Relaxed structures: InSb

In InSb, one Sb atom in 12 (6-fold site) was replaced by P or S. All runs used one cell of 24 atoms, in which the atoms and the lattice relaxed.

InSb (Cmcm), relaxed in r2SCAN:
{"group": "Cmcm", "cell": {"a": 6.101, "b": 6.125, "c": 18.53}, "sites": [["In", "4c", 0, 0.0389, 0.25], ["In", "8f", 0, 0.4735, 0.0896], ["Sb", "4c", 0, 0.4641, 0.75], ["Sb", "8f", 0, 0.0271, 0.5766]]}

P substituting for Sb (6-fold site) in InSb (Cmcm), 1 in 12, relaxed in PBEsol (doubtful: the cell, or its vacuum, may be too small for this result):
24
Lattice="5.9821 0 0 0 -6.121 0 -2.9911 3.0605 -17.5353" pbc="T T T"
Sb 2.991 -2.378 -16.178
Sb 0 0.618 -16.204
In 2.991 0.649 -16.107
In 0 -2.452 -15.947
In 2.991 -3.38 -13.181
Sb 2.991 -0.301 -13.227
Sb 0 -3.362 -13.076
In 0 -0.319 -13.122
In 2.991 0.609 -10.356
In 0 -2.412 -10.196
Sb 2.991 -2.443 -10.099
Sb 0 0.683 -10.125
Sb 0 -0.548 -7.473
Sb 2.991 -3.644 -7.423
In 2.991 -0.576 -7.267
In 0 -3.617 -6.918
P 0 -2.831 -4.384
In 2.991 -2.791 -4.384
In 0 -0.107 -4.384
Sb 2.991 0.26 -4.384
In 0 -3.617 -1.85
In 2.991 -0.576 -1.5
Sb 2.991 -3.644 -1.345
Sb 0 -0.548 -1.295

P substituting for Sb (6-fold site) in InSb (Cmcm), 1 in 12, relaxed in r2SCAN (doubtful: the cell, or its vacuum, may be too small for this result):
24
Lattice="6.0607 0 0 0 -6.0925 0 -3.0304 3.0462 -18.4427" pbc="T T T"
Sb 3.03 -2.914 -17.047
Sb 0 0.131 -17.043
In 0 -2.919 -16.797
In 3.03 0.128 -16.847
Sb 0 -3.221 -13.823
In 3.03 -3.235 -13.843
In 0 -0.189 -13.821
Sb 3.03 -0.175 -13.841
In 3.03 0.127 -10.867
In 0 -2.918 -10.817
Sb 3.03 -2.915 -10.621
Sb 0 0.132 -10.617
Sb 3.03 -3.078 -7.774
Sb 0 -0.044 -7.767
In 3.03 -0.029 -7.598
In 0 -3.122 -7.295
In 3.03 -2.952 -4.611
P 0 -2.948 -4.611
In 0 -0.252 -4.611
Sb 3.03 0.108 -4.611
In 0 -3.122 -1.926
In 3.03 -0.029 -1.624
Sb 0 -0.044 -1.454
Sb 3.03 -3.078 -1.447

P substituting for Sb (6-fold site) in InSb (Cmcm), 1 in 12, relaxed in HSE06 (doubtful: the cell, or its vacuum, may be too small for this result):
24
Lattice="6.0108 0 0 0 -6.1411 0 -3.0054 3.0705 -17.9272" pbc="T T T"
Sb 3.005 -2.464 -16.584
Sb 0 0.545 -16.61
In 3.005 0.578 -16.41
In 0 -2.532 -16.282
In 3.005 -3.352 -13.474
Sb 3.005 -0.273 -13.501
Sb 0 -3.343 -13.39
In 0 -0.281 -13.417
In 3.005 0.539 -10.609
In 0 -2.493 -10.48
Sb 3.005 -2.526 -10.281
Sb 0 0.607 -10.307
Sb 3.005 -3.584 -7.6
Sb 0 -0.492 -7.649
In 3.005 -0.496 -7.393
In 0 -3.58 -7.043
P 0 -2.84 -4.482
In 3.005 -2.821 -4.482
In 0 -0.133 -4.482
Sb 3.005 0.247 -4.482
In 0 -3.58 -1.921
In 3.005 -0.496 -1.571
Sb 3.005 -3.584 -1.364
Sb 0 -0.492 -1.315

S substituting for Sb (6-fold site) in InSb (Cmcm), 1 in 12, relaxed in PBEsol (doubtful: the cell, or its vacuum, may be too small for this result):
24
Lattice="6.0026 0 0 0 -6.1386 0 -3.0013 3.0693 -17.5838" pbc="T T T"
Sb 0 0.636 -16.26
Sb 3.001 -2.393 -16.228
In 3.001 0.673 -16.102
In 0 -2.427 -15.973
Sb 3.001 -0.343 -13.26
In 3.001 -3.417 -13.205
In 0 -0.348 -13.171
Sb 0 -3.413 -13.116
In 3.001 0.642 -10.402
In 0 -2.396 -10.274
Sb 3.001 -2.433 -10.115
Sb 0 0.676 -10.148
Sb 3.001 -3.643 -7.442
In 3.001 -0.54 -7.354
Sb 0 -0.428 -7.434
In 0 -3.478 -7.107
S 0 -3.235 -4.396
In 3.001 -3.061 -4.396
Sb 3.001 -0.04 -4.396
In 0 0.226 -4.396
In 0 -3.478 -1.685
Sb 3.001 -3.643 -1.35
In 3.001 -0.54 -1.438
Sb 0 -0.428 -1.358

S substituting for Sb (6-fold site) in InSb (Cmcm), 1 in 12, relaxed in r2SCAN (doubtful: the cell, or its vacuum, may be too small for this result):
24
Lattice="6.0818 0 0 0 -6.1099 0 -3.0409 3.0549 -18.4586" pbc="T T T"
Sb 3.041 -2.932 -17.077
Sb 0 0.091 -17.064
In 0 -2.963 -16.816
In 3.041 0.121 -16.846
Sb 3.041 -0.167 -13.855
Sb 0 -3.222 -13.833
In 3.041 -3.23 -13.846
In 0 -0.175 -13.842
In 3.041 0.092 -10.872
In 0 -2.934 -10.842
Sb 3.041 -2.964 -10.624
Sb 0 0.122 -10.611
Sb 3.041 -3.139 -7.763
Sb 0 -0.059 -7.75
In 3.041 -0.077 -7.623
In 0 -3.093 -7.364
S 0 -3.102 -4.615
In 3.041 -3.01 -4.615
Sb 3.041 0.023 -4.615
In 0 0.326 -4.615
In 0 -3.093 -1.865
In 3.041 -0.077 -1.606
Sb 3.041 -3.139 -1.466
Sb 0 -0.059 -1.479

S substituting for Sb (6-fold site) in InSb (Cmcm), 1 in 12, relaxed in HSE06 (doubtful: the cell, or its vacuum, may be too small for this result):
24
Lattice="6.0369 0 0 0 -6.166 0 -3.0185 3.083 -17.987" pbc="T T T"
Sb 0 0.559 -16.681
Sb 3.018 -2.494 -16.647
In 3.018 0.582 -16.414
In 0 -2.516 -16.327
In 3.018 -3.383 -13.496
In 0 -0.3 -13.485
Sb 3.018 -0.305 -13.538
Sb 0 -3.388 -13.443
In 3.018 0.567 -10.653
In 0 -2.501 -10.566
Sb 3.018 -2.524 -10.3
Sb 0 0.589 -10.333
Sb 3.018 -3.593 -7.621
Sb 0 -0.382 -7.623
In 3.018 -0.467 -7.474
In 0 -3.448 -7.232
S 0 -3.249 -4.497
In 3.018 -3.071 -4.497
Sb 3.018 -0.039 -4.497
In 0 0.258 -4.497
In 0 -3.448 -1.761
In 3.018 -0.467 -1.52
Sb 3.018 -3.593 -1.372
Sb 0 -0.382 -1.37
